CaTeF6 (C2/m)

CaTeF6 was modelled from SrTeF6 (C2/m) by replacing Sr by Ca.

Method
Structure relaxed by PBEsol in the program Quantum ESPRESSO. Also run on that structure: the hybrid HSE06 (VASP) and SCAN+rVV10 (VASP). Relaxed separately: r2SCAN (VASP).

Computing times, on virtual CPUs of a shared Intel Xeon server
Method | k-points | One run
PBEsol (Quantum ESPRESSO) | 5×5×5 | 2.4 min on 2 CPUs
r2SCAN (VASP) | 5×5×5 | not given
SCAN+rVV10 (VASP) | 5×5×5 | not given
HSE12 (VASP) | 3×3×3 | not given
HSE06 (VASP) | 3×3×3 | not given
HSE06+BSE (VASP) | 4×4×4 | not given
One run is the wall time to compute the 8-atom cell from scratch, at fixed geometry with those k-points, plus any analysis of its bands, orbitals and charges, which differs between methods. The time of a method with +BSE in its name includes its semilocal bands and screening, but not the run whose gap it borrows.

Spin-orbit coupling is left out of the properties listed below, though the crystal holds Te. SCAN+rVV10 is the meta-GGA SCAN with nonlocal correlation for dispersion forces. SCAN+rVV10 typically makes a semiconductor's gap 0.8 eV too narrow.

Structure
The crystal is monoclinic, C2/m (No. 12), with a = 10.569 Å, b = 6.141 Å, c = 6.102 Å, β = 125.3°. Its sites are F 4i (0.2584, 0, 0.217), 8j (0.0206, 0.258, 0.279); Ca 2a (0, 0, 0); Te 2d (0, 1/2, 1/2). Ca has 6 F at 2.24 Å; Te has 6 F at 2.10 Å.

Properties
Property | PBEsol | HSE06 | r2SCAN | SCAN+rVV10
Band gap (eV) | 4.42 | 5.74 | 4.84 | 4.78
Formation energy (eV/atom) | −2.712 | n/a | −2.914 | n/a
Volume per atom (Å³) | 20.21 | n/a | 19.00 | n/a

In PBEsol the valence edge is mainly F p and Te s. The machine-learned potential PET-MAD-S 1.6 has no result, as it relaxes the crystal to another structure. Excitons were added by the Bethe-Salpeter equation (HSE06+BSE, in VASP), on PBEsol bands moved rigidly to the gap of HSE06. In tests, such excitons' binding energies lay up to 35% above those of published calculations. The ions are held still. In a polar crystal their screening weakens the real binding, at times severalfold if it is well under 1 eV. The equation's k-mesh and limited bands can put its refractive index 5% off, or 10% near the absorption edge. HSE06's gap is often 1 to 3 eV too narrow in a wide-gap crystal, and about 1 eV in a thin film, which puts the excitons too low by as much, and an index up to 15% too high. In HSE06+BSE, the lowest direct exciton's binding energy is 1.94 eV, the lowest bright exciton's energy is 3.81 eV and the mean refractive index at 589 nm is 1.69. The binding energy counts from the smallest direct gap, and that exciton is bright.